Relaxed structures: InAlN2

Films of InAlN2 with (010) faces were cut to different thicknesses. Each has the bulk's composition, and bare surfaces. Indices refer to the conventional cell of the ordered crystal (Pna21). The in-plane lattice was held at the bulk's, and all atoms relaxed.

InAlN2 (Pna21), relaxed in PBEsol (VASP):
{"group": "Pna2_1", "cell": {"a": 5.715, "b": 6.636, "c": 5.363}, "sites": [["Al", "4a", 0.0766, 0.1256, 0.0044], ["In", "4a", 0.0907, 0.6236, 0.0022], ["N", "4a", 0.0602, 0.1038, 0.3564], ["N", "4a", 0.1036, 0.6465, 0.407]]}

The (010) surface of InAlN2 (Pna21), 6.6 Å film, relaxed in PBEsol (VASP):
16
Lattice="5.3632 0 0 0 5.7146 0 0 0 18.2657" pbc="T T F"
N 3.214 2.284 6.487
N 0.815 0.318 6.787
In 5.26 2.175 6.766
Al 2.57 0.647 6.924
In 2.676 3.402 8.212
N 3.488 5.368 8.173
Al 0.014 5.245 8.267
N 0.519 3.419 8.43
N 0.519 0.562 9.836
Al 0.014 2.388 9.999
In 2.676 0.545 10.054
N 3.488 2.51 10.093
Al 2.57 3.504 11.341
N 0.815 3.175 11.478
In 5.26 5.032 11.499
N 3.214 5.141 11.778

The (010) surface of InAlN2 (Pna21), 10.0 Å film, relaxed in PBEsol (VASP):
24
Lattice="5.3632 0 0 0 5.7146 0 0 0 21.585" pbc="T T F"
N 3.208 2.303 6.5
N 0.807 0.334 6.774
In 5.255 2.193 6.763
Al 2.563 0.658 6.905
N 3.481 5.37 8.155
In 2.673 3.4 8.251
Al 0.009 5.263 8.26
N 0.515 3.442 8.43
N 0.508 0.583 9.812
In 2.684 0.529 9.998
Al 5.352 2.417 9.965
N 3.463 2.526 10.099
N 0.781 3.189 11.486
Al 2.67 3.298 11.62
In 0.002 5.185 11.587
N 3.189 5.132 11.773
N 3.197 2.272 13.155
Al 2.69 0.452 13.325
In 5.354 2.314 13.334
N 0.799 0.345 13.43
Al 5.245 5.057 14.68
In 2.573 3.522 14.822
N 3.489 5.381 14.811
N 0.526 3.412 15.085

The (010) surface of InAlN2 (Pna21), 13.3 Å film, relaxed in PBEsol (VASP):
32
Lattice="5.3632 0 0 0 5.7146 0 0 0 24.9044" pbc="T T F"
N 3.205 2.294 6.495
N 0.805 0.327 6.778
In 5.252 2.185 6.759
Al 2.561 0.65 6.906
In 2.67 3.393 8.245
N 3.478 5.363 8.157
Al 0.007 5.257 8.266
N 0.513 3.435 8.427
N 0.503 0.575 9.819
In 2.679 0.522 9.997
Al 5.347 2.41 9.958
N 3.459 2.518 10.092
N 0.779 3.194 11.476
Al 2.667 3.29 11.616
In 5.361 5.189 11.615
N 3.189 5.116 11.772
N 3.189 2.259 13.132
Al 2.667 0.433 13.289
In 5.361 2.332 13.29
N 0.779 0.336 13.429
N 3.459 5.376 14.812
In 2.679 3.379 14.907
Al 5.347 5.267 14.946
N 0.503 3.432 15.085
N 0.513 0.578 16.478
Al 0.007 2.4 16.638
In 2.67 0.536 16.659
N 3.478 2.506 16.747
Al 2.561 3.507 17.998
N 0.805 3.184 18.126
In 5.252 5.042 18.145
N 3.205 5.151 18.41

The (010) surface of InAlN2 (Pna21), 16.6 Å film, relaxed in PBEsol (VASP):
40
Lattice="5.3632 0 0 0 5.7146 0 0 0 28.2237" pbc="T T F"
N 3.204 2.301 6.497
N 0.803 0.333 6.777
In 5.251 2.192 6.761
Al 2.56 0.656 6.905
In 2.669 3.399 8.248
N 3.477 5.369 8.156
Al 0.005 5.264 8.265
N 0.511 3.442 8.428
N 0.502 0.582 9.817
In 2.678 0.529 9.995
Al 5.345 2.417 9.959
N 3.457 2.525 10.095
N 0.777 3.2 11.478
Al 2.666 3.295 11.621
In 5.359 5.196 11.61
N 3.188 5.123 11.769
N 3.186 2.267 13.139
Al 2.664 0.439 13.281
In 5.357 2.339 13.29
N 0.776 0.344 13.423
N 3.458 5.371 14.801
In 2.676 3.376 14.934
Al 5.346 5.275 14.942
N 0.504 3.448 15.085
N 0.507 0.592 16.454
In 2.678 0.519 16.613
Al 5.348 2.419 16.603
N 3.459 2.514 16.745
N 0.775 3.19 18.128
In 5.359 5.186 18.229
Al 2.664 3.298 18.265
N 3.183 5.132 18.407
N 3.193 2.272 19.795
Al 2.687 0.451 19.959
In 5.35 2.316 19.976
N 0.795 0.346 20.067
Al 5.241 5.058 21.319
N 3.485 5.382 21.447
In 2.569 3.523 21.463
N 0.522 3.414 21.727
